Relaxed structures: AgCu2GaS4

A uniaxial stress strained AgCu2GaS4 along [001]. Positive strain is tensile. The atoms and the rest of the lattice relaxed, so that the only stress is the imposed one.

AgCu2GaS4 (Pmn21), -1% uniaxial strain along [001], relaxed in r2SCAN (VASP):
{"group": "Pmn2_1", "cell": {"a": 7.633, "b": 6.43, "c": 6.255}, "sites": [["Ag", "2a", 0, 0.8385, 0.0124], ["Cu", "4b", 0.2496, 0.3351, 0.0024], ["Ga", "2a", 0, 0.1747, 0.5029], ["S", "2a", 0, 0.1965, 0.8678], ["S", "2a", 0, 0.8299, 0.4058], ["S", "4b", 0.2374, 0.3412, 0.363]]}

AgCu2GaS4 (Pmn21), -1% uniaxial strain along [001], relaxed in PBEsol (VASP):
{"group": "Pmn2_1", "cell": {"a": 7.546, "b": 6.392, "c": 6.21}, "sites": [["Ag", "2a", 0, 0.8393, 0.0119], ["Cu", "4b", 0.2495, 0.3349, 0.0032], ["Ga", "2a", 0, 0.1733, 0.5024], ["S", "2a", 0, 0.1943, 0.8702], ["S", "2a", 0, 0.8275, 0.4023], ["S", "4b", 0.2403, 0.3422, 0.3632]]}

AgCu2GaS4 (Pmn21), -2% uniaxial strain along [001], relaxed in r2SCAN (VASP):
{"group": "Pmn2_1", "cell": {"a": 7.658, "b": 6.455, "c": 6.192}, "sites": [["Ag", "2a", 0, 0.8383, 0.0099], ["Cu", "4b", 0.2493, 0.6652, 0.5011], ["Ga", "2a", 0, 0.1749, 0.5024], ["S", "2a", 0, 0.197, 0.8701], ["S", "2a", 0, 0.8308, 0.4065], ["S", "4b", 0.2373, 0.3417, 0.3643]]}

AgCu2GaS4 (Pmn21), -2% uniaxial strain along [001], relaxed in PBEsol (VASP):
{"group": "Pmn2_1", "cell": {"a": 7.571, "b": 6.418, "c": 6.147}, "sites": [["Ag", "2a", 0, 0.839, 0.0098], ["Cu", "4b", 0.2498, 0.6654, 0.5018], ["Ga", "2a", 0, 0.1734, 0.5017], ["S", "2a", 0, 0.1946, 0.8723], ["S", "2a", 0, 0.8282, 0.4034], ["S", "4b", 0.2402, 0.3425, 0.3645]]}

AgCu2GaS4 (Pmn21), -3% uniaxial strain along [001], relaxed in r2SCAN (VASP) (doubtful: two programs disagree under PBEsol):
{"group": "Pmn2_1", "cell": {"a": 7.684, "b": 6.48, "c": 6.129}, "sites": [["Ag", "2a", 0, 0.8375, 0.0075], ["Cu", "4b", 0.2485, 0.6658, 0.4996], ["Ga", "2a", 0, 0.175, 0.502], ["S", "2a", 0, 0.1973, 0.8726], ["S", "2a", 0, 0.8317, 0.4074], ["S", "4b", 0.2369, 0.3422, 0.3656]]}

AgCu2GaS4 (Pmn21), -3% uniaxial strain along [001], relaxed in PBEsol (VASP) (doubtful: two programs disagree under PBEsol):
{"group": "Pmn2_1", "cell": {"a": 7.595, "b": 6.445, "c": 6.084}, "sites": [["Ag", "2a", 0, 0.8387, 0.0074], ["Cu", "4b", 0.2491, 0.6658, 0.5004], ["Ga", "2a", 0, 0.1736, 0.501], ["S", "2a", 0, 0.1949, 0.8745], ["S", "2a", 0, 0.8291, 0.4043], ["S", "4b", 0.24, 0.343, 0.3658]]}

AgCu2GaS4 (Pmn21), -3% uniaxial strain along [001], other dimensions held, relaxed in r2SCAN (VASP):
{"group": "Pmn2_1", "cell": {"a": 7.607, "b": 6.406, "c": 6.129}, "sites": [["Ag", "2a", 0, 0.838, 0.0101], ["Cu", "4b", 0.2495, 0.6653, 0.5005], ["Ga", "2a", 0, 0.1744, 0.502], ["S", "2a", 0, 0.1969, 0.8709], ["S", "2a", 0, 0.8298, 0.4069], ["S", "4b", 0.2378, 0.3414, 0.3643]]}

AgCu2GaS4 (Pmn21), -3% uniaxial strain along [001], other dimensions held, relaxed in PBEsol (VASP):
{"group": "Pmn2_1", "cell": {"a": 7.522, "b": 6.366, "c": 6.084}, "sites": [["Ag", "2a", 0, 0.8397, 0.01], ["Cu", "4b", 0.2499, 0.6652, 0.5014], ["Ga", "2a", 0, 0.1728, 0.5011], ["S", "2a", 0, 0.1953, 0.8727], ["S", "2a", 0, 0.827, 0.4038], ["S", "4b", 0.2406, 0.3419, 0.3646]]}
